Relaxed structures: GaAs

In GaAs, one As atom in 16 was replaced by Cl or Br. All runs used one cell of 32 atoms, in which the atoms and the lattice relaxed.

Cl substituting for As in GaAs (Pa-3), 1 in 16, relaxed in r2SCAN (VASP):
{"group": "R3", "cell": {"a": 9.947, "c": 23.901}, "sites": [["As", "3a", 0, 0, 0.3204], ["As", "3a", 0, 0, 0.6809], ["As", "3a", 0, 0, 0.831], ["As", "9b", 0.0238, 0.7632, 0.439], ["As", "9b", 0.0295, 0.7585, 0.9398], ["As", "9b", 0.0872, 0.4062, 0.2272], ["As", "9b", 0.0963, 0.4025, 0.7283], ["Cl", "3a", 0, 0, 0.1781], ["Ga", "3a", 0, 0, 0.0423], ["Ga", "3a", 0, 0, 0.4208], ["Ga", "3a", 0, 0, 0.5796], ["Ga", "3a", 0, 0, 0.9356], ["Ga", "9b", 0.0384, 0.6079, 0.8602], ["Ga", "9b", 0.0429, 0.7727, 0.6917], ["Ga", "9b", 0.1043, 0.3975, 0.9763], ["Ga", "9b", 0.1143, 0.4019, 0.4744]]}

Cl substituting for As in GaAs (Pa-3), 1 in 16, relaxed in PBEsol (GPAW):
{"group": "R3", "cell": {"a": 9.921, "c": 23.924}, "sites": [["As", "3a", 0, 0, 0.3187], ["As", "3a", 0, 0, 0.6827], ["As", "3a", 0, 0, 0.8297], ["As", "9b", 0.0155, 0.7586, 0.4382], ["As", "9b", 0.0271, 0.758, 0.939], ["As", "9b", 0.0839, 0.4102, 0.2283], ["As", "9b", 0.094, 0.4045, 0.7296], ["Cl", "3a", 0, 0, 0.1777], ["Ga", "3a", 0, 0, 0.0422], ["Ga", "3a", 0, 0, 0.4202], ["Ga", "3a", 0, 0, 0.5803], ["Ga", "3a", 0, 0, 0.9343], ["Ga", "9b", 0.0421, 0.6047, 0.8604], ["Ga", "9b", 0.045, 0.7733, 0.6916], ["Ga", "9b", 0.1035, 0.3964, 0.9769], ["Ga", "9b", 0.1178, 0.3999, 0.4741]]}

Br substituting for As in GaAs (Pa-3), 1 in 16, relaxed in r2SCAN (VASP):
{"group": "R3", "cell": {"a": 9.97, "c": 23.954}, "sites": [["As", "3a", 0, 0, 0.3204], ["As", "3a", 0, 0, 0.6814], ["As", "3a", 0, 0, 0.8309], ["As", "9b", 0.0252, 0.7646, 0.4389], ["As", "9b", 0.0292, 0.7589, 0.9403], ["As", "9b", 0.0877, 0.4076, 0.2273], ["As", "9b", 0.0955, 0.4028, 0.728], ["Br", "3a", 0, 0, 0.1768], ["Ga", "3a", 0, 0, 0.0416], ["Ga", "3a", 0, 0, 0.4206], ["Ga", "3a", 0, 0, 0.5804], ["Ga", "3a", 0, 0, 0.9353], ["Ga", "9b", 0.0315, 0.6064, 0.8608], ["Ga", "9b", 0.0441, 0.7734, 0.692], ["Ga", "9b", 0.1044, 0.3979, 0.9759], ["Ga", "9b", 0.1134, 0.4017, 0.4743]]}

Br substituting for As in GaAs (Pa-3), 1 in 16, relaxed in PBEsol (GPAW):
{"group": "R3", "cell": {"a": 9.947, "c": 23.97}, "sites": [["As", "3a", 0, 0, 0.3185], ["As", "3a", 0, 0, 0.6834], ["As", "3a", 0, 0, 0.8297], ["As", "9b", 0.0173, 0.7603, 0.438], ["As", "9b", 0.0268, 0.7586, 0.9397], ["As", "9b", 0.0841, 0.412, 0.2284], ["As", "9b", 0.0928, 0.405, 0.7293], ["Br", "3a", 0, 0, 0.1758], ["Ga", "3a", 0, 0, 0.0417], ["Ga", "3a", 0, 0, 0.4197], ["Ga", "3a", 0, 0, 0.5812], ["Ga", "3a", 0, 0, 0.9342], ["Ga", "9b", 0.0333, 0.6023, 0.861], ["Ga", "9b", 0.0468, 0.7745, 0.692], ["Ga", "9b", 0.1036, 0.3971, 0.9764], ["Ga", "9b", 0.1168, 0.4, 0.4738]]}
